Relaxed structures: Ba2MoWO8

In Ba2MoWO8, every Ba atom was replaced by Ca, Zn or Sr. Each began in the structure of Ba2MoWO8, and the atoms and the lattice relaxed within its symmetry.

Ba2MoWO8 (I-4), relaxed in PBE (Quantum ESPRESSO):
{"group": "I-4", "cell": {"a": 5.668, "c": 12.87}, "sites": [["Ba", "2a", 0, 0, 0], ["Ba", "2c", 0, 0.5, 0.25], ["Mo", "2b", 0, 0, 0.5], ["O", "8g", 0.1205, 0.2317, 0.4228], ["O", "8g", 0.1205, 0.734, 0.8276], ["W", "2d", 0, 0.5, 0.75]]}

Sr2MoWO8 (I-4), held on the lattice of Ba2MoWO8, relaxed in PBE (Quantum ESPRESSO):
{"group": "I-4", "cell": {"a": 5.668, "c": 12.87}, "sites": [["Mo", "2b", 0, 0, 0.5], ["O", "8g", 0.1227, 0.7361, 0.827], ["O", "8g", 0.1229, 0.2338, 0.4234], ["Sr", "2a", 0, 0, 0], ["Sr", "2c", 0, 0.5, 0.25], ["W", "2d", 0, 0.5, 0.75]]}
